Relaxed structures: S

In pure S, one S atom in 27 was replaced by As or Se. All runs used one cell of 27 atoms, in which the atoms and the lattice relaxed.

S (P3221), relaxed in PBE (GPAW):
{"group": "P3_221", "cell": {"a": 4.972, "c": 4.423}, "sites": [["S", "3b", 0, 0.8295, "5/6"]]}

As substituting for S in S (P3221), 1 in 27, spin-polarized, relaxed in PBE (GPAW):
27
Lattice="0 4.4048 8.6718 7.5768 4.424 -4.3412 -7.5768 4.424 -4.3412" pbc="T T T"
S -6.795 4.572 -4.484
S 1.67 7.357 -4.442
S -3.406 7.318 -4.245
S 2.973 5.917 -3.67
S -2.056 5.917 -3.508
S -0.047 8.658 -1.043
S -4.678 4.449 -0.778
S 0.473 4.428 -0.745
S 5.358 4.389 -0.718
S -4.604 8.814 -0.679
S -0.964 3.016 -0.215
S 4.17 7.413 -0.105
As -0.799 11.78 -0.009
S -5.907 7.375 0.093
S 0.782 10.16 0.135
S -0.964 7.292 0.207
S 0.473 5.879 0.736
S 5.358 5.918 0.71
S -4.678 5.859 0.77
S -0.047 1.649 1.035
S -2.056 4.39 3.5
S 2.99 8.82 3.571
S -1.948 8.875 3.676
S -3.212 7.356 4.332
S 1.719 7.356 4.332
S -1.948 5.837 4.988
S 2.99 5.893 5.093

Se substituting for S in S (P3221), 1 in 27, relaxed in PBE (GPAW):
27
Lattice="0 4.4518 8.6392 7.4031 4.4394 -4.3109 -7.4031 4.4394 -4.3109" pbc="T T T"
S -2.042 8.885 -5.041
S -3.309 7.401 -4.314
S 1.628 7.398 -4.314
S -2.042 5.92 -3.578
S 2.905 5.928 -3.572
S -4.517 4.448 -0.731
S 0.45 4.454 -0.732
S 0.398 8.847 -0.729
S -4.498 8.88 -0.726
S -0.849 3.004 -0.009
S -5.775 7.41 0.017
S -0.849 7.365 0.022
S 4.094 7.406 0.017
Se -1.008 11.849 0.016
S 0.398 1.521 0.743
S -4.517 5.921 0.745
S 0.45 5.914 0.745
S 5.362 5.922 0.744
S 0.422 10.297 0.747
S -2.042 4.448 3.591
S -2.04 8.891 3.597
S 2.923 8.899 3.602
S -3.311 7.41 4.326
S 1.658 7.41 4.326
S -2.04 5.929 5.055
S 2.923 5.921 5.051
S 0.422 4.523 7.906
